Relaxed structures: Pt3Ge2

A uniaxial stress strained Pt3Ge2 along [010]. Positive strain is tensile. The atoms and the rest of the lattice relaxed, so that the only stress is the imposed one.

Pt3Ge2 (Cmcm), -2.4% uniaxial strain along [010], relaxed in PBEsol (GPAW):
{"group": "Cmcm", "cell": {"a": 3.504, "b": 11.881, "c": 7.649}, "sites": [["Ge", "4b", 0, 0.5, 0], ["Ge", "4c", 0, 0.2456, 0.25], ["Pt", "4c", 0, 0.0345, 0.25], ["Pt", "8f", 0, 0.1608, 0.558]]}

Pt3Ge2 (Cmcm), -1.2% uniaxial strain along [010], relaxed in PBEsol (GPAW):
{"group": "Cmcm", "cell": {"a": 3.478, "b": 12.027, "c": 7.625}, "sites": [["Ge", "4b", 0, 0.5, 0], ["Ge", "4c", 0, 0.2443, 0.25], ["Pt", "4c", 0, 0.0343, 0.25], ["Pt", "8f", 0, 0.1605, 0.5581]]}

Pt3Ge2 (Cmcm), +1.2% uniaxial strain along [010], relaxed in PBEsol (GPAW):
{"group": "Cmcm", "cell": {"a": 3.438, "b": 12.319, "c": 7.567}, "sites": [["Ge", "4b", 0, 0.5, 0], ["Ge", "4c", 0, 0.2424, 0.25], ["Pt", "4c", 0, 0.034, 0.25], ["Pt", "8f", 0, 0.1599, 0.5582]]}

Pt3Ge2 (Cmcm), +2.4% uniaxial strain along [010], relaxed in PBEsol (GPAW):
{"group": "Cmcm", "cell": {"a": 3.421, "b": 12.465, "c": 7.537}, "sites": [["Ge", "4b", 0, 0.5, 0], ["Ge", "4c", 0, 0.2418, 0.25], ["Pt", "4c", 0, 0.0338, 0.25], ["Pt", "8f", 0, 0.1597, 0.5582]]}

Pt3Ge2 (Cmcm), +2.4% uniaxial strain along [010], other dimensions held, relaxed in PBEsol (GPAW):
{"group": "Cmcm", "cell": {"a": 3.457, "b": 12.465, "c": 7.597}, "sites": [["Ge", "4b", 0, 0.5, 0], ["Ge", "4c", 0, 0.2422, 0.25], ["Pt", "4c", 0, 0.0336, 0.25], ["Pt", "8f", 0, 0.1598, 0.5582]]}
